Relaxed structures: HfTiZr2O8

One point defect at a time was put into HfTiZr2O8: O vacancy (next to 1 Hf and 2 Zr); Zr vacancy; Ti interstitial. The perfect cell has 36 atoms. Its lattice was held, and the atoms relaxed.

A neutral O vacancy (next to 1 Hf and 2 Zr) in HfTiZr2O8 (C222), 36-atom cell, relaxed in PBEsol:
35
Lattice="7.865 -0.0049 0 1.9699 -5.8999 -5.1963 -1.9699 5.8999 -5.1963" pbc="T T T"
O 0.089 -0.022 -8.359
O 3.86 0.001 -8.305
Zr 3.925 -1.976 -7.792
Zr 7.875 -1.963 -7.792
Zr 0.02 1.938 -7.794
Zr 3.905 2.003 -7.792
O 5.895 1.931 -7.282
O 5.9 -1.97 -7.21
O 1.963 2.013 -7.204
O 3.943 -1.986 -5.655
O 7.857 -1.954 -5.655
O 0.055 1.922 -5.636
O 3.87 2.002 -5.62
Ti 5.9 -1.97 -5.265
Hf 5.902 -5.894 -5.197
Hf 1.967 -1.967 -5.18
Ti 1.949 1.975 -5.194
Hf 5.898 1.954 -5.197
Ti -1.954 5.89 -5.194
O 1.953 -4.002 -4.751
O 5.91 -3.864 -4.777
O 5.889 -0.076 -4.777
O 1.982 0.067 -4.751
O 1.912 3.88 -4.756
O 5.948 3.98 -4.756
O 5.9 -1.97 -3.184
O 1.876 1.987 -3.162
O 1.967 -1.967 -3.098
O 5.97 1.959 -3.109
Zr 1.945 0.027 -2.598
Zr 5.925 -0.043 -2.595
O 3.935 0.029 -2.085
O 7.867 -0.053 -2.008
O 1.91 0.043 -0.439
O 5.96 -0.042 -0.424

A neutral Zr vacancy in HfTiZr2O8 (C222), 36-atom cell, spin-polarized, relaxed in PBEsol:
35
Lattice="7.865 -0.0049 0 1.9699 -5.8999 -5.1963 -1.9699 5.8999 -5.1963" pbc="T T T"
O 7.768 -0.007 -8.546
O 4.011 -0.027 -8.304
Zr 3.823 -2.026 -7.905
Zr 0.046 1.887 -7.845
Zr 3.948 1.967 -7.746
O 1.995 -1.992 -7.292
O 5.939 1.89 -7.289
O 1.986 1.808 -7.206
O 5.621 -2.125 -6.893
O 4.019 -1.942 -5.587
O 0.086 1.942 -5.628
O 3.912 2.051 -5.584
O 5.999 4.06 -5.357
Hf 1.831 -1.957 -5.324
Hf 5.913 -5.878 -5.177
O 7.745 -1.997 -5.228
Ti 1.982 1.935 -5.218
Ti 1.953 -5.813 -5.137
Hf 5.945 1.985 -5.138
Ti 6.001 -1.959 -4.988
O 2.138 -3.922 -4.842
O 2.038 0.028 -4.82
O 1.945 3.873 -4.834
O 5.79 -3.893 -4.667
O 5.845 -0.046 -4.732
O 1.955 1.911 -3.251
O 5.945 2.009 -3.151
O 2.021 -2.004 -3.135
O 5.843 -1.949 -3.026
Zr 1.967 -0.05 -2.638
Zr 5.916 0.101 -2.581
O 0.019 0.098 -2.112
O 3.919 0.102 -2.056
O 1.91 -0.062 -0.427
O 5.957 0.069 -0.416

A neutral Ti interstitial in HfTiZr2O8 (C222), 36-atom cell, relaxed in PBEsol:
37
Lattice="7.865 -0.0049 0 1.9699 -5.8999 -5.1963 -1.9699 5.8999 -5.1963" pbc="T T T"
Ti -0.003 0.017 -10.207
O 3.934 0.016 -8.287
O 7.855 0.013 -8.303
Zr 4.015 -1.98 -7.817
Zr 7.909 -1.981 -7.775
Zr -0.047 2.01 -7.776
Zr 3.843 2.012 -7.813
O 2.014 -2.007 -7.268
O 5.847 2.062 -7.27
O 5.974 -1.865 -7.202
O 1.886 1.876 -7.2
O 4.043 -2.113 -5.688
O 3.817 2.139 -5.682
O 7.916 -1.798 -5.517
O -0.057 1.824 -5.524
Hf 5.903 -5.88 -5.188
Hf 2.132 -1.998 -5.186
Ti 5.923 -1.946 -5.207
Ti 1.937 1.978 -5.206
Hf 5.731 2.031 -5.186
O 5.987 -3.882 -4.763
O 2.138 0.035 -4.814
O 5.719 -0.004 -4.82
O 1.884 3.918 -4.774
O 1.918 -3.976 -4.688
O 5.94 4.007 -4.686
Ti -0.003 0.015 -4.643
O 5.728 -1.966 -3.189
O 2.08 1.997 -3.193
O 2.116 -1.963 -3.089
O 5.781 1.994 -3.093
Zr 1.998 0.049 -2.612
Zr 5.861 -0.025 -2.616
O 7.862 -0.005 -2.609
O 3.93 0.066 -1.995
O 6.061 -0.034 -0.472
O 1.799 0.06 -0.468
